KLiNb2O6 (R3m)

This crystal was built from KLiNb2O6 (R3; itself made from LiTaO3 by substitution) by rearranging the Li and Nb atoms into a pattern of space group R3m.

The DFT code relaxed the cell in PBE, with the DFT code's soft PAW datasets, plane waves to 420 eV, Gaussian smearing of 0.02 eV. That geometry also served for the hybrid HSE06.

Computing times, on virtual CPUs of a shared Intel Xeon (Granite Rapids) server
Method | k-points | One run
PBE | 4×4×4 | 84 s on 1 CPU
r2SCAN | 4×4×4 | 81 s on 1 CPU
HSE06 | 3×3×3 | 4.4 min on 2 CPUs
One run is the wall time to compute the 20-atom cell from scratch, at fixed geometry with those k-points, plus any analysis of its bands, orbitals and charges, which differs between methods.

An atom moved by 0.8 Å as the cell relaxed, so its bonds may not be those that it was built with. A machine-learned potential finds that this structure, once disturbed, distorts and gains at least 103 meV per atom. In PBE, the conduction edge lies off the points of symmetry and was only roughly located, which at times puts the electron mass 10% or more off.

{"space_group": "R3m (No. 160, hexagonal axes)", "abc_angstrom": [5.754, 5.754, 31.949], "angles": [90, 90, 120], "sites": [["Li", "3a", 0, 0, 0.4005], ["Nb", "3a", 0, 0, 0.9115], ["O", "9b", 0.3426, 0.1713, 0.2701], ["O", "9b", 0.012, 0.506, 0.1233], ["O", "9b", 0.1659, 0.3317, 0.1992], ["O", "9b", 0.3452, 0.1726, 0.0483], ["K", "3a", 0, 0, 0.1171], ["K", "3a", 0, 0, 0.6408], ["Nb", "3a", 0, 0, 0.486], ["Li", "3a", 0, 0, 0.0295], ["Nb", "3a", 0, 0, 0.2251], ["Nb", "3a", 0, 0, 0.7433]]}

Method | Band gap (eV) | Formation energy (eV/atom) | Volume per atom (Å³) | Harmonic-mean electron mass (m_e)
PBE | 1.02 | −2.315 | 15.27 | 2.363
HSE06 | 2.09 | n/a | n/a | n/a

In PBE the gap is direct in this ordered cell; the valence edge is mainly O p; the conduction edge is mainly Nb d. r2SCAN in a DFT program disagrees on the harmonic-mean electron mass, giving 2.980 m_e.

At 0 K, PBE finds it unstable, with imaginary vibration at the zone centre (down to 211i cm⁻¹). In PBE another ordering, of space group R3, lies 190 meV/atom lower.